Crystal record: Ca2Zn3S5 (R3m)

This crystal was modelled from Mg2Zn3S5 (R3m; itself made from ZnS by substitution) by replacing Mg by Ca.

Method
r2SCAN: meta-GGA DFT (our DFT code), gave the structure
HSE06: hybrid DFT (VASP), at the r2SCAN geometry
PBEsol: plane-wave DFT (our DFT code), relaxed for itself

Computing times, on virtual CPUs of a shared AMD EPYC server
Method | k-points | One run
r2SCAN (our DFT code) | 7×7×7 | 2.3 min on 1 CPU
PBEsol (our DFT code) | 7×7×7 | 78 s on 1 CPU
TM (VASP) | 7×7×7 | not given
HSE06 (VASP) | 4×4×4 | not given
One run is the wall time to compute the 10-atom cell from scratch, at fixed geometry with those k-points, plus any analysis of its bands, orbitals and charges, which differs between methods.

A machine-learned potential finds that this structure, once disturbed, distorts and gains at least 71 meV per atom. The formation energy's elemental references include the S8 molecule.

Structure
The crystal is trigonal (R3m). Its primitive cell in POSCAR format:
Ca2Zn3S5
1.0
-3.9969 0 0
1.9985 -3.4614 0
1.9985 1.1538 17.0367
Ca S Zn
2 5 3
Direct
0.9463 0.4731 0.4194
0.4581 0.729 0.1871
0.6253 0.3127 0.938
0.8398 0.9199 0.7597
0.0535 0.5268 0.5803
0.5643 0.7821 0.3464
0.0769 0.0384 0.1153
0.5341 0.2671 0.8012
0.749 0.8745 0.6235
0.986 0.993 0.979

Properties
Property | Method and value
Band gap (eV) | r2SCAN gives 2.49, HSE06 gives 3.11, PBEsol gives 1.95
Formation energy (eV/atom) | r2SCAN gives −1.369, PBEsol gives −1.173
Volume per atom (Å³) | r2SCAN gives 23.57, PBEsol gives 22.99
Harmonic-mean electron mass (m_e) | r2SCAN gives 0.249, PBEsol gives 0.221
Harmonic-mean hole mass (m_e) | r2SCAN gives 0.68, PBEsol gives 0.60
Mean electronic permittivity | PBEsol gives 5.20

In r2SCAN the gap is direct; the valence edge is mainly S p; the conduction edge is mainly Zn s and S s.

Stability
At 0 K, PBEsol finds it unstable, with imaginary vibration at the zone centre (down to 37i cm⁻¹).